Magnetic moments of Nd2Mo2Fe15 (R-3m)

The starting structure is that of Sm2Cr2Fe15 (R-3m), with Sm replaced by Nd, and Cr replaced by Mo.

Method
VASP relaxed the atoms and the lattice in PBE, with PBE PAW potentials (Fe_pv, Mo_pv, Nd_3), a 520 eV cutoff, Gaussian smearing of 0.1 eV and 4×4×4 k-points along the computed cell's own vectors. The spins are collinear and spin–orbit coupling is left out, so no moment has an orbital part. An atom's moment is the part within a sphere round it, so the atoms' moments needn't add up to the cell's. In a test, such moments on V to Ni lay typically 0.2 to 0.4 μB from measured ordered moments.

Computing times, on virtual CPUs of a shared server
Method | k-points | Work | Runs | Total CPU time
PBE (VASP) | 4×4×4 | 1 cell of 19 atoms, relaxed | 2 | 59 min
A total includes any relaxation, mostly from another method's geometry, and further runs for band edges, spin states, other properties or references, whose cells and meshes can differ.

The 4f electrons of Nd are frozen in the core, as in Nd³⁺, so no computed moment includes theirs. By Hund's rules the free ion has 3.27 μB, from spin and orbit together, and a crystal's field can lower that. The PBE formation energy is against the pure elements, each relaxed by the same method, and has no fitted corrections. In a test on known compounds, such values lay typically 0.05 eV per atom from measured enthalpies, and over 0.18 in one case of ten.

Results
Net spin moment of the 19-atom cell, without the 4f electrons of Nd: PBE gives 30.76 μB
Formation energy: PBE gives 0.046 eV/atom
Volume: PBE gives 14.02 Å³ per atom

In PBE the state given has antiparallel spins that don't cancel, and no gap or one of under 0.1 eV. Its spins started with sizes of 3 μB on Fe. The crystal was relaxed from a start with parallel spins. No other order was tried, so the true one is left open. The relaxation kept the symmetry of the atoms and their starting spins. Any distortions of under 0.02 Å were then averaged out.

As the formation energy is positive, the crystal is unstable against its elements in this method.

Structure
The crystal is trigonal (R-3m). Its 19-atom cell in JSON:
{"lattice_angstrom": [[4.2728, 2.4669, 4.211], [-4.2728, 2.4669, 4.211], [0.0, -4.9338, 4.211]], "species": ["Fe", "Fe", "Fe", "Fe", "Fe", "Fe", "Fe", "Fe", "Fe", "Fe", "Fe", "Fe", "Fe", "Fe", "Fe", "Mo", "Mo", "Nd", "Nd"], "fractional": [[0.3403, 0.8415, 0.3403], [0.3403, 0.3403, 0.8415], [0.0, 0.5, 0.0], [0.5, 0.0, 0.0], [0.0, 0.0, 0.5], [0.3003, 0.0, 0.6997], [0.0, 0.6997, 0.3003], [0.6997, 0.3003, 0.0], [0.6997, 0.0, 0.3003], [0.0, 0.3003, 0.6997], [0.3003, 0.6997, 0.0], [0.6597, 0.6597, 0.1585], [0.6597, 0.1585, 0.6597], [0.1585, 0.6597, 0.6597], [0.8415, 0.3403, 0.3403], [0.0958, 0.0958, 0.0958], [0.9042, 0.9042, 0.9042], [0.6537, 0.6537, 0.6537], [0.3463, 0.3463, 0.3463]]}

Spin moments in μB, without the 4f electrons of Nd, in the same order of atoms:
PBE: 2.13 2.13 1.87 1.87 1.87 2.44 2.44 2.44 2.44 2.44 2.44 2.13 2.13 2.13 2.13 −0.47 −0.47 −0.24 −0.24